Relaxed structures: ZrSi3O8

A uniaxial stress strained ZrSi3O8 along [001]. Positive strain is tensile. Indices refer to the conventional cell of the ordered crystal (Fmm2). The atoms and the rest of the lattice relaxed, so that the only stress is the imposed one.

ZrSi3O8 (Fmm2), -1% uniaxial strain along [001], relaxed in PBE (VASP):
{"group": "Fmm2", "cell": {"a": 5.498, "b": 13.084, "c": 13.893}, "sites": [["O", "8b", 0.25, 0.25, 0.4839], ["O", "8c", 0, 0.102, 0.904], ["O", "8c", 0, 0.1223, 0.0948], ["O", "8d", 0.2335, 0, 0.7672], ["Si", "4a", 0, 0, 0.8381], ["Si", "8c", 0, 0.1831, 0.9925], ["Zr", "4a", 0, 0, 0.1771]]}

ZrSi3O8 (Fmm2), -2% uniaxial strain along [001], relaxed in PBE (VASP):
{"group": "Fmm2", "cell": {"a": 5.51, "b": 13.145, "c": 13.753}, "sites": [["O", "8b", 0.25, 0.25, 0.4832], ["O", "8c", 0, 0.1019, 0.9041], ["O", "8c", 0, 0.1234, 0.0958], ["O", "8d", 0.2333, 0, 0.767], ["Si", "4a", 0, 0, 0.8381], ["Si", "8c", 0, 0.1837, 0.9925], ["Zr", "4a", 0, 0, 0.1767]]}

ZrSi3O8 (Fmm2), -3% uniaxial strain along [001], relaxed in PBE (VASP):
{"group": "Fmm2", "cell": {"a": 5.521, "b": 13.205, "c": 13.613}, "sites": [["O", "8b", 0.25, 0.25, 0.0175], ["O", "8c", 0, 0.1017, 0.0957], ["O", "8c", 0, 0.1246, 0.9031], ["O", "8d", 0.2332, 0, 0.2333], ["Si", "4a", 0, 0, 0.1619], ["Si", "8c", 0, 0.1843, 0.0076], ["Zr", "4a", 0, 0, 0.8239]]}

ZrSi3O8 (Fmm2), -3% uniaxial strain along [001], other dimensions held, relaxed in PBE (VASP):
{"group": "Fmm2", "cell": {"a": 5.487, "b": 13.023, "c": 13.613}, "sites": [["O", "8b", 0.25, 0.25, 0.4817], ["O", "8c", 0, 0.1019, 0.9043], ["O", "8c", 0, 0.1263, 0.0979], ["O", "8d", 0.2335, 0, 0.7665], ["Si", "4a", 0, 0, 0.8377], ["Si", "8c", 0, 0.1844, 0.9927], ["Zr", "4a", 0, 0, 0.176]]}
